Ti3Nb2C2N3 (R3m)

The starting structure is that of TiN (Fm-3m), with 2/5 of the Ti replaced by Nb and 2/5 of the N replaced by C in one ordered arrangement.

We optimised the atoms and lattice with plane-wave PBE in Quantum ESPRESSO, keeping the symmetry. For comparison we relaxed it with the machine-learned potential MACE-MPA-0.

Computing times, on virtual CPUs of a shared server
Method | k-points | One run
PBE (Quantum ESPRESSO) | 11×11×11 | 7.7 min on 8 CPUs
SCAN (VASP) | 11×11×11 | not given
MACE-MPA-0 | n/a | under 1 s on 1 CPU
One run is the wall time to compute the 10-atom cell from scratch, at fixed geometry with those k-points, plus any analysis of its bands, orbitals and charges, which differs between methods.

The density of states is a broadened average over interpolated bands, and can be 20% or more from the value at the Fermi level itself. The formation energy's elemental references include diamond-cubic C.

The crystal is trigonal (R3m). Its primitive cell in extended XYZ format, in Å:
10
Lattice="-1.535 -2.6587 0 3.07 0 0 -1.535 0.8862 12.6282" pbc="T T T"
C 0 -1.772 1.293
C 1.535 -0.886 6.216
N 0 0 3.756
N 0 -1.772 8.853
N 0 0 11.462
Ti 0 0 0.066
Ti 1.535 -0.886 2.515
Ti 0 -1.772 5.009
Nb 0 0 7.499
Nb -1.535 -0.886 10.158

Formation energy (eV/atom): PBE gives −1.176, MACE-MPA-0 gives −1.173
Volume per atom (Å³): PBE gives 10.31, MACE-MPA-0 gives 10.32
Bulk modulus (GPa): MACE-MPA-0 gives 294
Density of states at E_F (states/eV per atom): PBE gives 0.42

It has no band gap in PBE, and the states at the Fermi level are mainly Ti d and Nb d.

At 0 K, MACE-MPA-0 finds no imaginary vibration in a supercell of 40 atoms.